Relaxed structures: Cd5ZnS5Te

One point defect at a time was put into Cd5ZnS5Te: S vacancy (site 3 of 5); S vacancy (site 5 of 5); H interstitial. The perfect cell has 36 atoms. Its lattice was held, and the atoms relaxed.

Cd5ZnS5Te (Cm), relaxed in PBEsol:
{"group": "Cm", "cell": {"a": 15.316, "b": 4.132, "c": 9.867, "beta": 105.47}, "sites": [["Cd", "2a", 0.062, 0, 0.6386], ["Cd", "2a", 0.1203, 0, 0.2036], ["Cd", "2a", 0.2784, 0.5, 0.5608], ["Cd", "2a", 0.3702, 0, 0.2614], ["Cd", "2a", 0.4424, 0, 0.8976], ["S", "2a", 0.1063, 0.5, 0.0523], ["S", "2a", 0.1598, 0.5, 0.6991], ["S", "2a", 0.26, 0, 0.4091], ["S", "2a", 0.3046, 0, 0.9986], ["S", "2a", 0.4296, 0.5, 0.7458], ["Te", "2a", 0.4892, 0.5, 0.3483], ["Zn", "2a", 0.223, 0.5, 0.9389]]}

A neutral S vacancy (site 3 of 5) in Cd5ZnS5Te (Cm), 36-atom cell, relaxed in r2SCAN:
35
Lattice="-7.7329 -6.2586 0.0164 -7.7329 6.2586 0.0164 2.628 0 -9.5916" pbc="T T T"
S -2.131 -0.003 -9.572
S -9.864 2.089 -9.556
S -9.8 -2.086 -9.486
Zn -1.098 -2.086 -9.394
Zn -8.678 0.01 -8.912
Zn -0.946 2.076 -8.929
Cd -4.555 -4.179 -8.483
Cd -4.555 0.007 -8.483
Cd -4.451 4.172 -8.515
S -4.847 2.127 -7.064
S -4.519 -2.086 -7.031
S -12.58 -0.04 -7.048
S -8.325 -4.284 -6.634
S -8.325 0.112 -6.634
Cd -6.961 -2.086 -6.103
Cd 0.411 -0.478 -6.136
Cd -7.321 2.564 -6.119
Cd -2.242 -2.086 -5.53
Cd -10.596 0.001 -5.38
Cd -2.863 2.085 -5.397
S -2.864 -0.055 -3.972
S -10.597 2.141 -3.955
S -10.695 -2.086 -3.897
Te -6.659 -2.086 -3.303
Te -14.353 -0.003 -3.332
Te -6.62 2.089 -3.349
Cd -4.983 -4.159 -2.587
Cd -4.983 -0.013 -2.587
Cd -5.043 4.172 -2.442
Cd -1.285 0.02 -1.957
Cd -9.082 -2.086 -1.928
Cd -9.018 2.066 -1.941
S -9.248 -4.17 -0.464
S -9.248 -0.003 -0.464
S -9.259 4.172 -0.465

A neutral S vacancy (site 3 of 5) in Cd5ZnS5Te (Cm), 36-atom cell, relaxed in PBEsol:
35
Lattice="-7.6577 -6.1985 0.02 -7.6577 6.1985 0.02 2.6071 0 -9.5161" pbc="T T T"
S -2.114 0.003 -9.497
S -9.772 2.063 -9.477
S -9.708 -2.066 -9.413
Zn -1.072 -2.066 -9.275
Zn -0.942 2.055 -8.861
Zn -8.6 0.011 -8.841
Cd -4.507 -4.141 -8.414
Cd -4.507 0.009 -8.414
Cd -4.405 4.132 -8.442
S -4.465 -2.066 -6.97
S -12.461 -0.04 -6.979
S -4.803 2.106 -6.999
S -8.242 -4.244 -6.572
S -8.242 0.112 -6.572
Cd 0.404 -0.478 -6.092
Cd -7.253 2.544 -6.072
Cd -6.887 -2.066 -6.05
Cd -2.216 -2.066 -5.489
Cd -10.491 -0.002 -5.329
Cd -2.834 2.068 -5.349
S -10.592 -2.066 -3.859
S -2.826 -0.057 -3.943
S -10.484 2.123 -3.923
Te -6.596 -2.066 -3.276
Te -14.212 0.004 -3.315
Te -6.554 2.062 -3.335
Cd -4.924 -4.113 -2.56
Cd -4.924 -0.019 -2.56
Cd -5.003 4.132 -2.424
Cd -8.993 -2.066 -1.906
Cd -1.263 0.019 -1.942
Cd -8.921 2.047 -1.922
S -9.155 -4.132 -0.456
S -9.155 -0.001 -0.456
S -9.155 4.132 -0.459

A neutral S vacancy (site 5 of 5) in Cd5ZnS5Te (Cm), 36-atom cell, relaxed in r2SCAN:
35
Lattice="-7.7329 -6.2586 0.0164 -7.7329 6.2586 0.0164 2.628 0 -9.5916" pbc="T T T"
Zn -8.663 0 -9.042
Zn -8.488 -3.632 -8.872
Cd -4.09 0 -8.917
Zn -8.488 3.632 -8.872
Cd -4.506 -4.127 -8.547
Cd -4.506 4.127 -8.547
S -4.639 -1.977 -7.226
S -4.639 1.977 -7.226
S -12.443 0 -7.145
S -8.394 -4.135 -6.669
S -8.362 0 -6.736
S -8.394 4.135 -6.669
Cd 0.692 0 -6.172
Cd -6.937 -2.028 -6.085
Cd -6.937 2.028 -6.085
Cd -10.549 0 -5.404
Cd -2.926 -2.014 -5.315
Cd -2.926 2.014 -5.315
S -10.705 -2.08 -3.943
S -10.705 2.08 -3.943
S -3.236 0 -3.767
Te -6.576 -1.966 -3.312
Te -14.512 0 -3.324
Te -6.576 1.966 -3.312
Cd -5.104 -4.176 -2.609
Cd -5.104 4.176 -2.609
Cd -9.027 -2.043 -2.02
Cd -1.484 0 -1.979
Cd -9.027 2.043 -2.02
Cd -5.205 0 -1.68
S -9.248 -4.129 -0.501
S -9.22 0 -0.513
S -9.248 4.129 -0.501
S -12.505 -1.978 -0.035
S -12.505 1.978 -0.035

A neutral S vacancy (site 5 of 5) in Cd5ZnS5Te (Cm), 36-atom cell, relaxed in PBEsol:
35
Lattice="-7.6577 -6.1985 0.02 -7.6577 6.1985 0.02 2.6071 0 -9.5161" pbc="T T T"
Zn -8.577 0 -8.97
Zn -8.417 -3.618 -8.806
Cd -4.08 0 -8.833
Zn -8.417 3.618 -8.806
Cd -4.457 -4.092 -8.479
Cd -4.457 4.092 -8.479
S -4.588 -1.959 -7.166
S -4.588 1.959 -7.166
S -12.315 0 -7.077
S -8.275 0 -6.676
S -8.31 -4.097 -6.602
S -8.31 4.097 -6.602
Cd 0.692 0 -6.119
Cd -6.867 -2.014 -6.033
Cd -6.867 2.014 -6.033
Cd -10.439 0 -5.351
Cd -2.892 -1.997 -5.268
Cd -2.892 1.997 -5.268
S -10.596 -2.06 -3.902
S -10.596 2.06 -3.902
S -3.228 0 -3.738
Te -6.492 -1.918 -3.281
Te -14.38 0 -3.293
Te -6.492 1.918 -3.281
Cd -5.061 -4.133 -2.592
Cd -5.061 4.133 -2.592
Cd -8.925 -2.031 -2.005
Cd -1.482 0 -1.967
Cd -8.925 2.031 -2.005
Cd -5.126 0 -1.629
S -9.15 -4.092 -0.498
S -9.117 0 -0.51
S -9.15 4.092 -0.498
S -12.393 -1.957 -0.039
S -12.393 1.957 -0.039

A neutral H interstitial in Cd5ZnS5Te (Cm), 36-atom cell, relaxed in r2SCAN:
37
Lattice="-7.7329 -6.2586 0.0164 -7.7329 6.2586 0.0164 2.628 0 -9.5916" pbc="T T T"
S -2.113 0 -9.505
Zn -1.067 -2.145 -9.015
Zn -8.755 0 -9.026
Zn -1.067 2.145 -9.015
Cd -4.537 -4.199 -8.628
Cd -4.544 0 -8.639
Cd -4.537 4.199 -8.628
S -4.748 -2.097 -7.197
S -4.748 2.097 -7.197
S -12.495 0 -7.085
S -8.425 -4.139 -6.709
S -8.412 0 -6.728
S -8.425 4.139 -6.709
Cd 0.618 0 -6.211
Cd -7.057 -2.071 -6.135
Cd -7.057 2.071 -6.135
Cd -2.899 -2.226 -5.489
Cd -2.899 2.226 -5.489
Cd -10.601 0 -5.386
S -3.082 0 -4.121
S -10.712 -2.064 -3.91
S -10.712 2.064 -3.91
H -1.868 0 -3.524
Te -6.613 -2.062 -3.351
Te -14.518 0 -3.374
Te -6.613 2.062 -3.351
Cd -5.093 -4.229 -2.538
Cd -5.093 4.229 -2.538
Cd -5.031 0 -2.381
Cd -9.042 -2.058 -1.99
Cd -9.042 2.058 -1.99
Cd -0.541 0 -1.059
S -9.369 -4.06 -0.487
S -9.28 0 -0.519
S -9.369 4.06 -0.487
S -12.501 -2.06 -0.005
S -12.501 2.06 -0.005

A neutral H interstitial in Cd5ZnS5Te (Cm), 36-atom cell, relaxed in PBEsol:
37
Lattice="-7.6577 -6.1985 0.02 -7.6577 6.1985 0.02 2.6071 0 -9.5161" pbc="T T T"
S -2.085 0 -9.429
Zn -8.676 0 -8.954
Zn -1.057 -2.124 -8.937
Zn -1.057 2.123 -8.937
Cd -4.49 -4.149 -8.553
Cd -4.494 0 -8.569
Cd -4.49 4.149 -8.553
S -4.697 -2.072 -7.133
S -4.697 2.072 -7.133
S -12.382 0 -7.04
S -8.335 0 -6.67
S -8.338 -4.098 -6.643
S -8.338 4.098 -6.643
Cd 0.613 0 -6.156
Cd -6.985 -2.046 -6.082
Cd -6.985 2.046 -6.082
Cd -2.869 -2.194 -5.432
Cd -2.869 2.194 -5.432
Cd -10.506 0 -5.345
S -3.025 0 -4.077
S -10.615 -2.04 -3.874
S -10.615 2.04 -3.874
H -1.774 0 -3.502
Te 0.92 0 -3.371
Te -6.542 -2.031 -3.328
Te -6.543 2.032 -3.328
Cd -5.052 -4.186 -2.517
Cd -5.051 4.186 -2.517
Cd -4.953 0 -2.364
Cd -8.949 -2.029 -1.983
Cd -8.949 2.029 -1.983
Cd -0.576 0 -1.058
S -9.268 -4.007 -0.47
S -9.191 0 -0.511
S -9.268 4.007 -0.47
S -12.392 -2.042 -0.003
S -12.392 2.042 -0.003
